Relaxed structures from a DFT study of Zn on B's site in BN (F-43m)

They can include metastable forms and reference structures, such as a clean host or a free molecule. Learned potentials proposed many of the starting structures, and made any amorphous part.

A periodic cell (B63N64Zn, charge -1), relaxed in r2SCAN:
128
Lattice="-7.2194 0 7.2194 0 7.2194 7.2194 -7.2194 7.2194 0" pbc="T T T"
N -2.706 2.705 2.705
N -4.513 4.512 2.706
N -6.32 6.319 2.709
N -8.119 8.119 2.709
B -3.609 3.609 3.61
B -5.418 5.418 3.608
B -7.219 7.219 3.607
B -9.021 9.02 3.609
N -4.513 2.706 4.512
N -6.317 4.512 4.512
N -2.706 4.512 4.512
N -8.122 6.316 4.513
N -4.513 6.316 4.512
N -9.926 8.121 4.512
N -6.316 8.123 4.513
N -8.122 9.925 4.512
B -5.417 3.608 5.418
B -7.22 5.413 5.415
B -3.607 5.418 5.418
B -9.025 7.218 5.414
B -5.414 7.219 5.414
B -10.831 9.021 5.419
B -7.219 9.024 5.415
B -9.02 10.831 5.419
N -6.319 2.709 6.318
N -8.122 4.513 6.315
N -4.512 4.513 6.316
N -9.925 6.316 6.316
N -6.317 6.317 6.316
N -2.709 6.319 6.319
N -11.729 8.119 6.318
N -8.122 8.121 6.317
N -4.513 8.122 6.315
N -9.926 9.926 6.316
N -6.316 9.924 6.316
N -8.119 11.729 6.319
B -7.219 3.605 7.22
B -9.025 5.413 7.22
B -5.413 5.413 7.221
B -10.833 7.219 7.22
B -7.219 7.219 7.22
B -3.606 7.219 7.22
B -9.025 9.025 7.221
B -5.414 9.024 7.22
B -10.829 10.829 7.226
B -7.22 10.832 7.22
B -12.612 9.046 7.25
B -9.046 12.611 7.25
N -8.119 2.709 8.118
N -9.926 4.512 8.121
N -6.316 4.513 8.121
N -11.729 6.319 8.118
N -8.121 6.317 8.12
N -4.514 6.316 8.121
N -9.925 8.122 8.121
N -6.318 8.12 8.121
N -2.709 8.119 8.118
N -8.122 9.924 8.122
N -4.513 9.926 8.121
N -11.707 9.95 8.123
N -9.951 11.707 8.123
N -6.32 11.728 8.117
N -13.396 8.263 8.263
N -8.261 13.394 8.264
B -9.021 3.608 9.022
B -10.831 5.417 9.022
B -7.219 5.413 9.026
B -12.613 7.248 9.046
B -9.025 7.22 9.026
B -5.413 7.218 9.026
B -14.41 9.044 9.046
B -10.824 9.028 9.03
B -7.219 9.025 9.026
B -3.608 9.02 9.022
B -12.63 10.833 9.03
B -9.028 10.824 9.03
B -5.418 10.83 9.021
B -10.834 12.629 9.03
B -7.248 12.612 9.046
B -9.044 14.409 9.045
N -8.122 4.513 9.926
N -9.926 6.316 9.925
N -6.317 6.316 9.924
N -8.122 8.122 9.924
N -4.512 8.121 9.925
N -9.927 9.926 9.927
N -6.316 9.926 9.925
N -11.731 11.73 9.927
N -9.95 13.534 9.95
N -11.707 8.123 9.95
N -13.535 9.95 9.95
N -8.124 11.707 9.951
B -9.021 5.418 10.832
B -10.829 7.224 10.829
B -7.219 7.219 10.834
B -12.629 9.028 10.834
B -9.028 9.028 10.825
B -5.418 9.02 10.831
B -14.433 10.828 10.829
B -10.829 10.828 10.83
B -7.225 10.829 10.829
B -12.629 12.629 10.825
B -9.029 12.629 10.835
B -10.828 14.431 10.829
N -8.119 6.319 11.728
N -9.951 8.123 11.706
N -6.319 8.119 11.729
N -11.731 9.926 11.73
N -8.123 9.951 11.706
N -13.534 11.706 11.705
N -9.927 11.73 11.731
N -11.707 13.534 11.707
B -9.046 7.249 12.613
B -10.833 9.029 12.631
B -7.25 9.045 12.613
B -12.629 10.824 12.631
B -9.029 10.832 12.631
B -14.408 12.611 12.613
B -10.824 12.629 12.63
B -12.612 14.408 12.613
N -8.264 8.264 13.394
N -13.394 13.392 13.394
N -9.951 9.951 13.535
N -11.706 11.706 13.534
Zn -7.219 7.219 14.436
B -9.044 9.044 14.409
B -10.829 10.829 14.433
B -12.613 12.612 14.41

A periodic cell (B63N64Zn, charge +1, atomic moments summing to 1.7 μB), relaxed in r2SCAN:
128
Lattice="-7.2194 0 7.2194 0 7.2194 7.2194 -7.2194 7.2194 0" pbc="T T T"
B -3.61 3.609 0.002
B -3.613 1.806 1.807
B -5.412 3.605 1.807
B -1.807 3.613 1.807
B -3.607 5.412 1.806
N -2.707 2.707 2.707
N -4.512 4.511 2.707
N -6.319 6.317 2.707
N -8.12 8.12 2.707
B -3.61 0.008 3.61
B -5.415 1.805 3.61
B -1.807 1.807 3.611
B -7.213 3.609 3.61
B -3.609 3.609 3.609
B -0.006 3.609 3.61
B -9.025 5.412 3.617
B -5.412 5.411 3.611
B -1.805 5.414 3.61
B -7.219 7.219 3.611
B -3.609 7.21 3.609
B -5.413 9.025 3.617
N -4.513 2.706 4.512
N -6.315 4.512 4.511
N -2.707 4.512 4.512
N -8.122 6.316 4.512
N -4.512 6.315 4.512
N -9.926 8.123 4.512
N -6.316 8.121 4.512
N -8.123 9.925 4.512
B -3.608 1.806 5.412
B -9.027 3.617 5.413
B -5.413 3.612 5.412
B -1.806 3.607 5.412
B -10.821 5.411 5.414
B -7.218 5.414 5.415
B -3.612 5.412 5.412
B -9.024 7.22 5.415
B -5.415 7.217 5.415
B -7.22 9.023 5.415
B -3.617 9.027 5.414
B -5.411 10.82 5.413
N -6.318 2.711 6.319
N -8.122 4.513 6.316
N -4.512 4.512 6.315
N -9.925 6.316 6.317
N -6.317 6.317 6.316
N -2.709 6.317 6.319
N -11.729 8.12 6.319
N -8.122 8.121 6.316
N -4.513 8.121 6.316
N -9.926 9.925 6.315
N -6.316 9.924 6.317
N -8.121 11.727 6.319
B -5.386 1.834 7.22
B -7.22 3.614 7.22
B -3.61 3.609 7.206
B -9.024 5.415 7.221
B -5.415 5.415 7.218
B -10.825 7.219 7.22
B -7.219 7.219 7.22
B -3.614 7.219 7.22
B -9.023 9.022 7.219
B -5.415 9.022 7.221
B -7.219 10.823 7.22
B -9.053 12.603 7.22
N -8.121 2.712 8.12
N -9.926 4.513 8.123
N -6.316 4.514 8.122
N -11.728 6.317 8.12
N -8.121 6.317 8.122
N -4.514 6.316 8.122
N -9.925 8.122 8.122
N -6.317 8.121 8.122
N -2.711 8.121 8.12
N -11.709 9.949 8.13
N -8.122 9.924 8.122
N -4.513 9.925 8.123
N -9.949 11.707 8.13
N -6.318 11.725 8.12
N -13.391 8.269 8.268
N -8.267 13.388 8.267
B -7.214 1.835 9.048
B -5.413 3.62 9.026
B -7.221 5.416 9.025
B -3.62 5.413 9.025
B -12.605 7.222 9.047
B -9.023 7.217 9.025
B -5.416 7.22 9.025
B -1.834 7.215 9.047
B -10.818 9.025 9.026
B -7.218 9.022 9.025
B -9.025 10.818 9.026
B -7.225 12.602 9.048
N -8.122 4.513 9.928
N -9.925 6.316 9.927
N -6.317 6.316 9.927
N -11.709 8.129 9.948
N -8.122 8.121 9.927
N -4.513 8.122 9.928
N -13.53 9.949 9.948
N -9.926 9.926 9.928
N -6.316 9.925 9.927
N -11.731 11.731 9.928
N -8.128 11.707 9.948
N -9.949 13.528 9.948
B -5.413 5.413 10.822
B -7.219 7.219 10.828
B -9.025 9.025 10.822
B -10.829 10.828 10.828
N -8.118 6.319 11.734
N -9.949 8.127 11.71
N -6.32 8.118 11.734
N -11.731 9.926 11.731
N -8.127 9.95 11.709
N -13.531 11.707 11.709
N -9.927 11.731 11.731
N -11.709 13.53 11.71
B -9.052 7.231 12.609
B -7.234 9.054 12.607
B -14.424 12.603 12.608
B -12.606 14.427 12.609
N -8.268 8.271 13.405
N -13.389 13.385 13.405
N -9.952 9.953 13.534
N -11.705 11.704 13.534
Zn -7.219 7.219 14.43
B -9.057 9.058 14.422
B -12.601 12.599 14.422

A periodic cell (B63N64Zn, charge +3), relaxed in r2SCAN:
128
Lattice="-7.2194 0 7.2194 0 7.2194 7.2194 -7.2194 7.2194 0" pbc="T T T"
B -1.813 3.613 1.803
B -3.608 5.406 1.802
N -2.712 2.704 2.705
N -4.516 4.508 2.706
N -6.323 6.315 2.702
N -8.124 8.117 2.702
B -3.614 0.015 3.603
B -1.812 1.806 3.604
B -7.209 3.606 3.603
B -3.613 3.606 3.604
B -0.019 3.606 3.603
B -5.414 5.407 3.604
B -1.811 5.409 3.605
B -7.223 7.216 3.603
B -3.613 7.198 3.603
B -5.42 9.02 3.609
N -4.516 2.704 4.511
N -6.319 4.511 4.509
N -2.711 4.508 4.511
N -8.126 6.314 4.509
N -4.516 6.312 4.51
N -9.93 8.119 4.509
N -6.321 8.118 4.509
N -8.128 9.922 4.51
B -3.609 1.806 5.405
B -5.415 3.612 5.405
B -1.812 3.602 5.406
B -7.221 5.413 5.408
B -3.617 5.407 5.405
B -9.026 7.218 5.408
B -5.42 7.214 5.408
B -1.838 7.215 5.389
B -7.225 9.02 5.408
B -3.624 9.022 5.41
B -5.418 10.815 5.409
B -7.22 12.599 5.386
N -6.321 2.712 6.318
N -8.127 4.512 6.315
N -4.516 4.51 6.314
N -9.928 6.313 6.315
N -6.321 6.315 6.315
N -2.716 6.314 6.319
N -11.729 8.118 6.317
N -8.125 8.119 6.315
N -4.518 8.119 6.316
N -9.93 9.923 6.314
N -6.32 9.92 6.316
N -8.126 11.722 6.319
B -5.383 1.837 7.21
B -7.224 3.616 7.214
B -3.613 3.607 7.195
B -9.026 5.414 7.216
B -5.42 5.413 7.213
B -1.844 5.376 7.212
B -10.824 7.216 7.214
B -7.223 7.216 7.212
B -3.621 7.216 7.215
B -9.026 9.02 7.212
B -5.42 9.018 7.216
B -7.223 10.817 7.215
B -3.614 10.825 7.222
N -8.126 2.713 8.119
N -9.929 4.511 8.123
N -6.321 4.512 8.121
N -11.728 6.313 8.118
N -8.125 6.315 8.123
N -4.518 6.314 8.122
N -9.928 8.119 8.121
N -6.322 8.117 8.123
N -2.718 8.12 8.12
N -11.71 9.949 8.132
N -8.125 9.92 8.122
N -4.518 9.922 8.125
N -9.956 11.702 8.133
N -6.32 11.72 8.119
N -13.389 8.272 8.258
N -8.277 13.381 8.26
B -7.225 1.831 9.037
B -5.419 3.618 9.018
B -7.225 5.415 9.019
B -3.626 5.411 9.018
B -12.61 7.211 9.036
B -9.025 7.215 9.019
B -5.421 7.218 9.019
B -1.836 7.222 9.036
B -10.821 9.021 9.018
B -7.221 9.018 9.019
B -3.619 9.026 9.022
B -9.028 10.814 9.018
B -5.414 10.82 9.022
B -7.221 12.601 9.038
N -8.126 4.511 9.928
N -9.928 6.313 9.927
N -6.321 6.315 9.929
N -11.712 8.129 9.945
N -8.125 8.118 9.929
N -4.518 8.119 9.928
N -13.531 9.946 9.945
N -9.931 9.924 9.928
N -6.32 9.922 9.928
N -11.736 11.727 9.928
N -8.136 11.705 9.946
N -9.954 13.521 9.946
B -5.42 5.412 10.815
B -7.223 7.217 10.823
B -9.027 9.02 10.816
B -5.416 9.024 10.824
B -10.833 10.826 10.822
B -9.027 12.631 10.828
N -8.123 6.316 11.737
N -9.953 8.13 11.712
N -6.323 8.117 11.737
N -11.735 9.923 11.729
N -8.135 9.948 11.71
N -13.531 11.702 11.709
N -9.931 11.728 11.729
N -11.714 13.522 11.711
B -5.39 7.217 12.607
B -7.227 9.052 12.607
B -9.03 10.834 12.628
B -10.824 12.629 12.628
N -8.278 8.274 13.409
N -13.389 13.376 13.406
N -9.959 9.952 13.531
N -11.707 11.698 13.531
Zn -7.221 7.215 14.431
B -9.065 9.059 14.425
B -12.6 12.592 14.424

A periodic cell (B63N64Zn, atomic moments summing to 0.8 μB), relaxed in r2SCAN:
128
Lattice="-7.2194 0 7.2194 0 7.2194 7.2194 -7.2194 7.2194 0" pbc="T T T"
B -3.609 1.804 1.805
B -5.413 3.608 1.805
B -3.609 5.415 1.805
N -2.706 2.707 2.708
N -4.511 4.512 2.708
N -6.316 6.317 2.716
N -8.12 8.122 2.715
B -3.609 0.001 3.611
B -7.218 3.609 3.611
B -3.609 3.609 3.611
B 0.001 3.611 3.611
B -9.027 5.41 3.619
B -5.412 5.412 3.615
B -7.218 7.22 3.614
B -3.608 7.218 3.611
B -9.025 9.026 3.614
B -5.41 9.028 3.618
N -4.513 2.706 4.513
N -6.314 4.511 4.515
N -2.705 4.513 4.513
N -8.121 6.316 4.515
N -4.51 6.316 4.514
N -9.927 8.123 4.515
N -6.315 8.123 4.515
N -8.122 9.927 4.514
B -3.611 1.804 5.416
B -9.027 3.615 5.412
B -5.415 3.608 5.416
B -10.823 5.41 5.412
B -7.218 5.413 5.417
B -3.606 5.416 5.416
B -9.025 7.22 5.417
B -5.412 7.219 5.417
B -7.219 9.026 5.417
B -9.021 10.831 5.416
N -6.32 2.707 6.319
N -8.121 4.513 6.317
N -4.51 4.512 6.316
N -9.925 6.316 6.317
N -6.316 6.317 6.318
N -2.704 6.322 6.319
N -11.732 8.118 6.319
N -8.121 8.122 6.318
N -4.511 8.122 6.317
N -9.926 9.927 6.317
N -6.315 9.926 6.317
N -8.116 11.732 6.319
B -7.22 3.609 7.221
B -3.609 3.61 7.21
B -9.024 5.414 7.222
B -5.413 5.415 7.221
B -10.83 7.218 7.221
B -7.218 7.219 7.221
B -3.606 7.221 7.221
B -12.618 9.041 7.223
B -9.023 9.024 7.221
B -5.412 9.025 7.221
B -7.217 10.83 7.221
B -9.039 12.617 7.224
N -8.119 2.71 8.121
N -9.925 4.513 8.123
N -6.315 4.513 8.122
N -11.729 6.319 8.121
N -8.12 6.317 8.121
N -4.511 6.317 8.122
N -9.925 8.122 8.122
N -6.316 8.121 8.121
N -2.706 8.12 8.121
N -11.712 9.945 8.13
N -8.121 9.925 8.122
N -4.511 9.926 8.123
N -9.944 11.713 8.13
N -6.318 11.729 8.121
N -13.401 8.26 8.283
N -8.255 13.398 8.283
B -9.023 3.611 9.024
B -5.413 3.617 9.028
B -7.219 5.415 9.026
B -3.616 5.414 9.028
B -9.023 7.219 9.025
B -5.413 7.22 9.025
B -10.821 9.024 9.029
B -7.217 9.024 9.026
B -9.023 10.821 9.029
B -12.607 7.23 9.054
B -14.426 9.053 9.054
B -7.231 12.605 9.055
B -9.049 14.427 9.054
N -8.122 4.513 9.926
N -9.925 6.316 9.926
N -6.315 6.317 9.924
N -8.122 8.122 9.924
N -4.512 8.122 9.926
N -9.927 9.927 9.925
N -6.315 9.926 9.926
N -11.73 11.731 9.925
N -11.707 8.125 9.951
N -13.532 9.951 9.952
N -8.124 11.707 9.952
N -9.949 13.533 9.952
B -9.021 5.417 10.83
B -5.41 5.411 10.822
B -7.218 7.22 10.829
B -9.026 9.028 10.823
B -5.416 9.022 10.83
B -10.828 10.829 10.829
N -8.117 6.32 11.728
N -9.949 8.125 11.706
N -6.319 8.119 11.729
N -11.73 9.927 11.731
N -8.123 9.951 11.705
N -13.533 11.707 11.705
N -9.926 11.731 11.731
N -11.707 13.534 11.707
B -9.045 7.248 12.604
B -10.832 9.029 12.631
B -7.247 9.05 12.603
B -12.628 10.824 12.631
B -14.409 12.609 12.603
B -12.61 14.411 12.604
N -8.261 8.267 13.4
N -13.394 13.392 13.4
N -9.95 9.952 13.535
N -11.705 11.706 13.535
Zn -7.219 7.219 14.424
B -9.048 9.052 14.411
B -10.828 10.829 14.435
B -12.607 12.607 14.411

A periodic cell (B63N64Zn, charge +2, atomic moments summing to 0.8 μB), relaxed in r2SCAN:
128
Lattice="-7.2194 0 7.2194 0 7.2194 7.2194 -7.2194 7.2194 0" pbc="T T T"
B -3.61 3.609 0
B -3.613 1.807 1.804
B -1.808 3.613 1.805
B -3.607 5.411 1.805
N -2.707 2.707 2.709
N -4.512 4.511 2.709
N -6.318 6.318 2.711
N -8.12 8.12 2.711
B -3.61 0.01 3.607
B -1.808 1.808 3.61
B -7.211 3.608 3.608
B -3.609 3.609 3.607
B -0.008 3.61 3.608
B -9.026 5.412 3.615
B -5.411 5.41 3.61
B -1.806 5.413 3.606
B -7.219 7.219 3.61
B -3.609 7.208 3.607
B -5.412 9.026 3.615
N -4.513 2.707 4.514
N -6.316 4.512 4.513
N -2.707 4.512 4.514
N -8.122 6.316 4.514
N -4.511 6.316 4.514
N -9.927 8.122 4.514
N -6.316 8.122 4.514
N -8.123 9.926 4.513
B -3.607 1.806 5.409
B -9.027 3.616 5.411
B -5.413 3.612 5.409
B -1.806 3.606 5.409
B -10.822 5.412 5.412
B -7.218 5.414 5.413
B -3.612 5.412 5.409
B -9.024 7.22 5.413
B -5.415 7.217 5.413
B -7.221 9.023 5.413
B -3.616 9.026 5.412
B -5.411 10.822 5.411
N -6.318 2.711 6.32
N -8.123 4.513 6.318
N -4.512 4.511 6.317
N -9.926 6.316 6.318
N -6.317 6.317 6.319
N -2.709 6.317 6.32
N -11.729 8.121 6.32
N -8.122 8.121 6.319
N -4.513 8.122 6.318
N -9.927 9.926 6.318
N -6.316 9.924 6.318
N -8.121 11.727 6.32
B -5.389 1.831 7.211
B -7.22 3.614 7.217
B -3.61 3.609 7.198
B -9.024 5.415 7.219
B -5.416 5.415 7.217
B -1.83 5.388 7.211
B -10.825 7.218 7.218
B -7.219 7.219 7.218
B -3.614 7.22 7.218
B -9.023 9.022 7.217
B -5.415 9.023 7.219
B -7.218 10.823 7.217
N -8.12 2.712 8.123
N -9.926 4.513 8.126
N -6.316 4.513 8.124
N -11.728 6.318 8.122
N -8.121 6.317 8.125
N -4.513 6.316 8.123
N -9.926 8.122 8.124
N -6.317 8.12 8.125
N -2.71 8.12 8.122
N -11.71 9.948 8.136
N -8.123 9.925 8.124
N -4.513 9.925 8.126
N -9.948 11.709 8.136
N -6.319 11.725 8.123
N -13.391 8.269 8.274
N -8.267 13.388 8.274
B -7.215 1.836 9.046
B -5.415 3.62 9.024
B -7.221 5.416 9.023
B -3.62 5.415 9.023
B -12.605 7.22 9.045
B -9.023 7.218 9.022
B -5.416 7.22 9.022
B -1.834 7.217 9.045
B -10.818 9.023 9.024
B -7.218 9.022 9.022
B -9.024 10.818 9.024
B -5.412 10.824 9.024
B -7.223 12.602 9.046
N -8.122 4.513 9.929
N -9.925 6.316 9.929
N -6.317 6.317 9.929
N -8.122 8.121 9.929
N -4.513 8.121 9.929
N -9.927 9.926 9.93
N -6.317 9.925 9.929
N -11.731 11.731 9.93
N -11.707 8.13 9.952
N -13.528 9.951 9.952
N -8.129 11.706 9.952
N -9.951 13.527 9.952
B -5.414 5.413 10.82
B -7.22 7.219 10.825
B -9.025 9.025 10.82
B -5.414 9.025 10.826
B -10.829 10.828 10.826
N -8.119 6.318 11.734
N -9.947 8.127 11.714
N -6.319 8.12 11.734
N -11.731 9.926 11.734
N -8.127 9.949 11.712
N -13.531 11.708 11.712
N -9.927 11.731 11.734
N -11.711 13.53 11.714
B -9.05 7.228 12.605
B -7.232 9.052 12.603
B -14.426 12.604 12.603
B -12.607 14.43 12.605
N -8.266 8.27 13.407
N -13.391 13.387 13.407
N -9.952 9.952 13.536
N -11.706 11.705 13.537
Zn -7.219 7.219 14.434
B -9.057 9.057 14.42
B -12.601 12.6 14.421

A periodic cell (B63N64Zn, charge +2, atomic moments summing to 2.5 μB), relaxed in r2SCAN:
128
Lattice="-7.2194 0 7.2194 0 7.2194 7.2194 -7.2194 7.2194 0" pbc="T T T"
B -3.61 3.609 0
B -1.831 0.002 1.831
B -3.612 1.807 1.804
B -3.607 5.411 1.804
B -5.389 7.216 1.831
N -2.707 2.708 2.709
N -4.512 4.51 2.709
N -6.319 6.315 2.708
N -8.12 8.122 2.708
B -3.612 0.009 3.61
B -5.413 1.805 3.608
B -1.809 1.807 3.61
B -7.209 3.608 3.609
B -3.609 3.609 3.609
B -0.01 3.61 3.609
B -9.023 5.41 3.618
B -5.41 5.411 3.611
B -1.806 5.414 3.608
B -7.219 7.219 3.612
B -3.608 7.21 3.61
B -5.415 9.027 3.618
N -4.512 2.706 4.514
N -6.316 4.511 4.514
N -2.707 4.512 4.514
N -8.122 6.316 4.513
N -4.513 6.314 4.513
N -9.925 8.124 4.513
N -6.317 8.121 4.513
N -8.123 9.926 4.514
B -3.609 1.806 5.411
B -9.025 3.618 5.412
B -5.411 3.614 5.411
B -1.809 3.604 5.411
B -10.821 5.409 5.412
B -7.216 5.416 5.412
B -3.61 5.413 5.412
B -9.025 7.218 5.412
B -5.413 7.219 5.412
B -7.222 9.022 5.412
B -3.617 9.029 5.412
B -5.414 10.82 5.412
B -7.213 12.6 5.386
N -6.319 2.713 6.319
N -8.123 4.514 6.318
N -4.513 4.513 6.316
N -9.925 6.316 6.318
N -6.318 6.317 6.318
N -2.708 6.319 6.32
N -11.73 8.118 6.32
N -8.121 8.121 6.318
N -4.513 8.121 6.318
N -9.926 9.924 6.316
N -6.315 9.924 6.318
N -8.12 11.725 6.319
B -5.386 1.838 7.219
B -7.218 3.618 7.219
B -3.61 3.609 7.207
B -9.024 5.415 7.219
B -5.414 5.418 7.215
B -10.826 7.217 7.218
B -7.219 7.219 7.215
B -3.612 7.22 7.218
B -9.025 9.02 7.215
B -5.414 9.023 7.219
B -7.22 10.82 7.219
B -9.052 12.6 7.219
N -8.122 2.715 8.121
N -9.927 4.512 8.125
N -6.317 4.516 8.124
N -11.73 6.316 8.121
N -8.121 6.317 8.123
N -4.514 6.318 8.124
N -9.925 8.12 8.124
N -6.317 8.12 8.123
N -2.708 8.121 8.12
N -8.121 9.921 8.124
N -4.511 9.925 8.125
N -11.71 9.95 8.131
N -9.948 11.706 8.131
N -6.316 11.723 8.121
N -13.398 8.275 8.269
N -8.26 13.382 8.269
B -9.028 3.615 9.024
B -5.414 3.621 9.026
B -7.222 5.417 9.022
B -3.619 5.413 9.024
B -9.023 7.217 9.022
B -5.415 7.221 9.022
B -10.819 9.025 9.024
B -7.217 9.021 9.022
B -9.024 10.817 9.026
B -5.41 10.823 9.024
B -7.216 1.842 9.055
B -7.223 12.595 9.055
N -8.124 4.513 9.93
N -9.928 6.315 9.928
N -6.316 6.317 9.927
N -11.713 8.13 9.946
N -8.122 8.12 9.928
N -4.511 8.123 9.929
N -9.927 9.925 9.928
N -6.315 9.924 9.929
N -11.731 11.732 9.927
N -9.945 13.527 9.946
N -13.532 9.953 9.951
N -8.126 11.704 9.951
B -5.416 5.412 10.82
B -7.219 7.219 10.825
B -9.023 9.026 10.82
B -10.829 10.828 10.827
N -8.12 6.319 11.733
N -9.95 8.13 11.71
N -6.319 8.119 11.733
N -11.731 9.927 11.731
N -8.128 9.949 11.712
N -13.53 11.708 11.712
N -9.927 11.73 11.73
N -11.708 13.527 11.71
B -9.047 7.227 12.608
B -7.225 9.057 12.605
B -12.61 14.431 12.608
N -8.264 8.276 13.401
N -13.394 13.38 13.4
N -9.952 9.952 13.533
N -11.706 11.705 13.533
Zn -7.219 7.219 14.433
B -9.055 9.062 14.425
B -12.603 12.595 14.425
